Relaxed structures: RbBiF4

In RbBiF4, a fraction x of the Rb atoms was replaced by Cs. Every composition used one cell of 12 atoms with 2 of these sites, and the atoms and the lattice relaxed.

RbBiF4 (R-3m), relaxed in PBEsol:
{"group": "R-3m", "cell": {"a": 4.16, "c": 21.811}, "sites": [["Bi", "3b", 0, 0, 0.5], ["F", "6c", 0, 0, 0.1459], ["F", "6c", 0, 0, 0.3977], ["Rb", "3a", 0, 0, 0]]}

CsBiF4 (R-3m), relaxed in PBEsol:
{"group": "R-3m", "cell": {"a": 4.19, "c": 23.15}, "sites": [["Bi", "3b", 0, 0, 0.5], ["Cs", "3a", 0, 0, 0], ["F", "6c", 0, 0, 0.1486], ["F", "6c", 0, 0, 0.4035]]}
